Monoclinic In3Al3Sb2P2As2 from first principles

This crystal was built from In3Al3P4As2 (Cm; itself made from InP by substitution) by replacing 50% of the P by Sb in an ordered pattern.

Method
We optimised the atoms and lattice with plane-wave PBEsol in VASP, keeping the symmetry. We then ran the hybrid HSE06 (VASP) on the result. For comparison we relaxed it with the machine-learned potential MACE-MPA-0+D3(BJ).

Computing times, on virtual CPUs of a shared server
Method | k-points | One run
PBEsol (VASP) | 6×6×3 | 3.5 min on 2 CPUs
mBJ (VASP) | 6×6×3 | 6.1 min on 2 CPUs
HSE06 (VASP) | 3×3×2 | 6.2 min on 6 CPUs
MACE-MPA-0+D3(BJ) | n/a | under 1 s on 1 CPU
One run is the wall time to compute the 12-atom cell from scratch, at fixed geometry with those k-points, plus any analysis of its bands, orbitals and charges, which differs between methods.

The formation energy's elemental references include orthorhombic P.

Structure
The crystal is monoclinic (Cm). Its primitive cell in POSCAR format:
In3Al3Sb2P2As2
1.0
0 0 -4.1892
2.1336 -7.5625 2.0946
-9.943 0.0319 0
Al P Sb As In
3 2 2 2 3
Direct
0.5434 0.0869 0.1201
0.9444 0.8888 0.3982
0.9006 0.8013 0.7881
0.4161 0.8322 0.9221
0.0003 0.0007 0.6452
0.6758 0.3516 0.9998
0.7407 0.4814 0.6081
0.0564 0.1128 0.2611
0.3606 0.7212 0.3217
0.2943 0.5887 0.0485
0.2221 0.4441 0.4225
0.5952 0.1903 0.7146

Stability
At 0 K, MACE-MPA-0+D3(BJ) finds no imaginary vibration in a supercell of 24 atoms. Its PBEsol energy of mixing from In3Al3P4As2 and In3Al3Sb4As2 in the Cm structure is +5 meV/atom.

Properties
Property | Method and value
Band gap (eV) | PBEsol gives 0.52, HSE06 gives 1.34
Formation energy (eV/atom) | PBEsol gives −0.229, MACE-MPA-0+D3(BJ) gives −0.227
Volume per atom (Å³) | PBEsol gives 26.23, MACE-MPA-0+D3(BJ) gives 26.15
Bulk modulus (GPa) | MACE-MPA-0+D3(BJ) gives 67
Harmonic-mean electron mass (m_e) | PBEsol gives 0.094

In PBEsol the gap is direct.